Relaxed structures: AuSn2

In AuSn2, every Sn atom was replaced by Si or Ga. Each began in the structure of AuSn2, and the atoms and the lattice relaxed within its symmetry.

AuSn2 (Pbca), relaxed in r2SCAN (VASP):
{"group": "Pbca", "cell": {"a": 6.959, "b": 7.065, "c": 12.049}, "sites": [["Au", "8c", 0.0105, 0.1187, 0.119], ["Sn", "8c", 0.1285, 0.017, 0.6733], ["Sn", "8c", 0.1451, 0.2406, 0.9121]]}

AuSi2 (Pbca), relaxed in r2SCAN (VASP):
{"group": "Pbca", "cell": {"a": 6.187, "b": 6.223, "c": 10.885}, "sites": [["Au", "8c", 0.0066, 0.1204, 0.1192], ["Si", "8c", 0.1193, 0.0035, 0.6685], ["Si", "8c", 0.1304, 0.2463, 0.4092]]}

AuSi2 (Pbca), relaxed in PBEsol (VASP):
{"group": "Pbca", "cell": {"a": 6.175, "b": 6.211, "c": 10.718}, "sites": [["Au", "8c", 0.0071, 0.116, 0.1189], ["Si", "8c", 0.1219, 0.0103, 0.668], ["Si", "8c", 0.1315, 0.2418, 0.4078]]}

AuGa2 (Cmce), relaxed in r2SCAN (VASP):
{"group": "Cmce", "cell": {"a": 4.553, "b": 6.906, "c": 14.323}, "sites": [["Au", "8f", 0, 0.1893, 0.1265], ["Ga", "8f", 0, 0.0427, 0.3054], ["Ga", "8f", 0, 0.1685, 0.9423]]}

AuGa2 (Cmce), relaxed in PBEsol (VASP):
{"group": "Cmce", "cell": {"a": 4.53, "b": 6.926, "c": 14.195}, "sites": [["Au", "8f", 0, 0.1842, 0.1268], ["Ga", "8f", 0, 0.035, 0.3059], ["Ga", "8f", 0, 0.1703, 0.9411]]}

AuGa2 (Pbca), held on the lattice of AuSn2, relaxed in r2SCAN (VASP):
{"group": "Pbca", "cell": {"a": 6.957, "b": 7.068, "c": 12.044}, "sites": [["Au", "8c", 0.0046, 0.1769, 0.1288], ["Ga", "8c", 0.128, 0.5403, 0.1743], ["Ga", "8c", 0.1517, 0.1789, 0.922]]}

AuGa2 (Pbca), held on the lattice of AuSn2, relaxed in PBEsol (VASP):
{"group": "Pbca", "cell": {"a": 6.929, "b": 7.028, "c": 11.828}, "sites": [["Au", "8c", 0.0043, 0.1817, 0.1294], ["Ga", "8c", 0.1329, 0.5414, 0.1731], ["Ga", "8c", 0.1515, 0.175, 0.9197]]}
